Relaxed structures: BAlSb2

Superlattices of BAlSb2 and BAlAs2 were built with (11-20) interfaces. Each has n planes of Sb and then n of As, and n was varied. Each stands free: its atoms and lattice relaxed, so the two kinds of layer share one in-plane lattice. The two pure crystals are given unstrained, in the same structure.

BAlSbAs (Pm), 1 + 1 superlattice, relaxed in PBEsol:
{"group": "Pm", "cell": {"a": 6.517, "b": 3.813, "c": 6.599, "beta": 90.09}, "sites": [["Al", "1a", 0.9755, 0, 0.3134], ["Al", "1b", 0.0103, 0.5, 0.8531], ["As", "1a", 0.1661, 0, 0.0051], ["As", "1a", 0.5964, 0, 0.3265], ["B", "1a", 0.4868, 0, 0.0159], ["B", "1b", 0.5061, 0.5, 0.4834], ["Sb", "1b", 0.1572, 0.5, 0.4971], ["Sb", "1b", 0.602, 0.5, 0.839]]}

BAlSbAs (Pm), 3 + 3 superlattice, relaxed in PBEsol:
{"group": "Pm", "cell": {"a": 6.504, "b": 11.503, "c": 6.576, "beta": 90.03}, "sites": [["Al", "1a", 0.0108, 0, 0.8297], ["Al", "1b", 0.9981, 0.5, 0.3471], ["Al", "2c", 0.0179, 0.1487, 0.3234], ["Al", "2c", 0.994, 0.3147, 0.8517], ["As", "1a", 0.4057, 0, 0.8361], ["As", "1a", 0.8412, 0, 0.5078], ["As", "2c", 0.4045, 0.1548, 0.3293], ["As", "2c", 0.837, 0.1524, 0.0079], ["B", "1a", 0.5145, 0, 0.502], ["B", "1b", 0.4939, 0.5, 0.9868], ["B", "2c", 0.494, 0.3166, 0.4847], ["B", "2c", 0.5133, 0.1519, 0.0088], ["Sb", "1b", 0.3966, 0.5, 0.3272], ["Sb", "1b", 0.84, 0.5, 0.9945], ["Sb", "2c", 0.397, 0.3219, 0.8315], ["Sb", "2c", 0.8412, 0.3192, 0.4971]]}

BAlAs2 (P3m1), relaxed in PBEsol:
{"group": "P3m1", "cell": {"a": 3.654, "c": 6.237}, "sites": [["Al", "1a", 0, 0, 0.005], ["As", "1a", 0, 0, 0.4008], ["As", "1b", "1/3", "2/3", 0.8386], ["B", "1b", "1/3", "2/3", 0.5054]]}
